Relaxed structures: NbHf2S2Te4

In NbHf2S2Te4, one S atom in 8 (next to 3 Hf) was replaced by P, Se or Sb. All runs used one cell of 36 atoms, in which the atoms and the lattice relaxed.

NbHf2S2Te4 (P3m1), relaxed in PBE+D3(BJ) (VASP):
{"group": "P3m1", "cell": {"a": 3.683, "c": 19.127}, "sites": [["Hf", "1a", 0, 0, 0.3204], ["Hf", "1a", 0, 0, 0.9968], ["Nb", "1a", 0, 0, 0.6822], ["S", "1b", "1/3", "2/3", 0.2495], ["S", "1c", "2/3", "1/3", 0.7519], ["Te", "1b", "1/3", "2/3", 0.5844], ["Te", "1b", "1/3", "2/3", 0.8982], ["Te", "1c", "2/3", "1/3", 0.0954], ["Te", "1c", "2/3", "1/3", 0.4212]]}

Se substituting for S (next to 3 Hf) in NbHf2S2Te4 (P3m1), 1 in 8, relaxed in PBE+D3(BJ) (VASP):
{"group": "P3m1", "cell": {"a": 7.376, "c": 19.163}, "sites": [["Hf", "1b", "1/3", "2/3", 0.0047], ["Hf", "1b", "1/3", "2/3", 0.6784], ["Hf", "3d", 0.3334, 0.1667, 0.0038], ["Hf", "3d", 0.3371, 0.1685, 0.6777], ["Nb", "1b", "1/3", "2/3", 0.3178], ["Nb", "3d", 0.3329, 0.1664, 0.3177], ["S", "1c", "2/3", "1/3", 0.2485], ["S", "3d", 0.0002, 0.5001, 0.7489], ["S", "3d", 0.1667, 0.3334, 0.2482], ["Se", "1a", 0, 0, 0.7581], ["Te", "1a", 0, 0, 0.102], ["Te", "1a", 0, 0, 0.4153], ["Te", "1c", "2/3", "1/3", 0.5766], ["Te", "1c", "2/3", "1/3", 0.9053], ["Te", "3d", 0.1664, 0.3328, 0.5779], ["Te", "3d", 0.1674, 0.3347, 0.9059], ["Te", "3d", 0.5, 0, 0.4152], ["Te", "3d", 0.5004, 0.0007, 0.1024]]}

Sb substituting for S (next to 3 Hf) in NbHf2S2Te4 (P3m1), 1 in 8, relaxed in PBE+D3(BJ) (VASP):
{"group": "P3m1", "cell": {"a": 7.368, "c": 19.204}, "sites": [["Hf", "1b", "1/3", "2/3", 0.0063], ["Hf", "1b", "1/3", "2/3", 0.6781], ["Hf", "3d", 0.3333, 0.1667, 0.0041], ["Hf", "3d", 0.339, 0.1695, 0.676], ["Nb", "1b", "1/3", "2/3", 0.318], ["Nb", "3d", 0.3318, 0.1659, 0.3176], ["S", "1c", "2/3", "1/3", 0.2487], ["S", "3d", 0.0009, 0.5005, 0.7475], ["S", "3d", 0.1668, 0.3336, 0.2481], ["Sb", "1a", 0, 0, 0.7709], ["Te", "1a", 0, 0, 0.1022], ["Te", "1a", 0, 0, 0.4153], ["Te", "1c", "2/3", "1/3", 0.5743], ["Te", "1c", "2/3", "1/3", 0.9054], ["Te", "3d", 0.1666, 0.3332, 0.5761], ["Te", "3d", 0.1676, 0.3351, 0.9063], ["Te", "3d", 0.5001, 0.0002, 0.415], ["Te", "3d", 0.5007, 0.0014, 0.103]]}
